Relaxed structures: AlB5N6

In AlB5N6, every N atom was replaced by P or As. Each began in the structure of AlB5N6, and the atoms and the lattice relaxed within its symmetry.

AlB5N6 (Amm2), unstable to distortion according to a learned potential, relaxed in LDA (CP2K):
{"group": "Amm2", "cell": {"a": 6.568, "b": 2.568, "c": 13.618}, "sites": [["Al", "2a", 0, 0, 0.3266], ["B", "2a", 0, 0, 0.0031], ["B", "2a", 0, 0, 0.6541], ["B", "2b", 0.5, 0, 0.0045], ["B", "2b", 0.5, 0, 0.3386], ["B", "2b", 0.5, 0, 0.6706], ["N", "2a", 0, 0, 0.2019], ["N", "2a", 0, 0, 0.552], ["N", "2a", 0, 0, 0.9023], ["N", "2b", 0.5, 0, 0.1153], ["N", "2b", 0.5, 0, 0.4487], ["N", "2b", 0.5, 0, 0.7822]]}

AlB5P6 (Amm2), unstable to distortion according to a learned potential, relaxed in rev-vdW-DF2 (VASP):
{"group": "Amm2", "cell": {"a": 7.03, "b": 3.296, "c": 17.557}, "sites": [["Al", "2a", 0, 0, 0.6716], ["B", "2a", 0, 0, 0.3425], ["B", "2a", 0, 0, 0.9923], ["B", "2b", 0.5, 0, 0.3321], ["B", "2b", 0.5, 0, 0.6648], ["B", "2b", 0.5, 0, 0.9984], ["P", "2a", 0, 0, 0.0945], ["P", "2a", 0, 0, 0.445], ["P", "2a", 0, 0, 0.7955], ["P", "2b", 0.5, 0, 0.2212], ["P", "2b", 0.5, 0, 0.5543], ["P", "2b", 0.5, 0, 0.8878]]}

AlB5P6 (Amm2), unstable to distortion according to a learned potential, relaxed in LDA (CP2K):
{"group": "Amm2", "cell": {"a": 6.932, "b": 3.26, "c": 17.375}, "sites": [["Al", "2a", 0, 0, 0.3282], ["B", "2a", 0, 0, 0.0077], ["B", "2a", 0, 0, 0.6576], ["B", "2b", 0.5, 0, 0.0018], ["B", "2b", 0.5, 0, 0.3352], ["B", "2b", 0.5, 0, 0.668], ["P", "2a", 0, 0, 0.2044], ["P", "2a", 0, 0, 0.5549], ["P", "2a", 0, 0, 0.9054], ["P", "2b", 0.5, 0, 0.1122], ["P", "2b", 0.5, 0, 0.4458], ["P", "2b", 0.5, 0, 0.7788]]}

AlB5As6 (Amm2), unstable to distortion according to a learned potential, relaxed in rev-vdW-DF2 (VASP):
{"group": "Amm2", "cell": {"a": 7.251, "b": 3.477, "c": 18.436}, "sites": [["Al", "2a", 0, 0, 0.3291], ["As", "2a", 0, 0, 0.206], ["As", "2a", 0, 0, 0.5547], ["As", "2a", 0, 0, 0.9039], ["As", "2b", 0.5, 0, 0.1122], ["As", "2b", 0.5, 0, 0.4458], ["As", "2b", 0.5, 0, 0.7788], ["B", "2a", 0, 0, 0.0068], ["B", "2a", 0, 0, 0.6581], ["B", "2b", 0.5, 0, 0.0016], ["B", "2b", 0.5, 0, 0.3351], ["B", "2b", 0.5, 0, 0.6679]]}

AlB5As6 (Amm2), unstable to distortion according to a learned potential, relaxed in LDA (CP2K):
{"group": "Amm2", "cell": {"a": 7.143, "b": 3.423, "c": 18.158}, "sites": [["Al", "2a", 0, 0, 0.6715], ["As", "2a", 0, 0, 0.0963], ["As", "2a", 0, 0, 0.4456], ["As", "2a", 0, 0, 0.7947], ["As", "2b", 0.5, 0, 0.2208], ["As", "2b", 0.5, 0, 0.5539], ["As", "2b", 0.5, 0, 0.8874], ["B", "2a", 0, 0, 0.3422], ["B", "2a", 0, 0, 0.9934], ["B", "2b", 0.5, 0, 0.3317], ["B", "2b", 0.5, 0, 0.6645], ["B", "2b", 0.5, 0, 0.998]]}
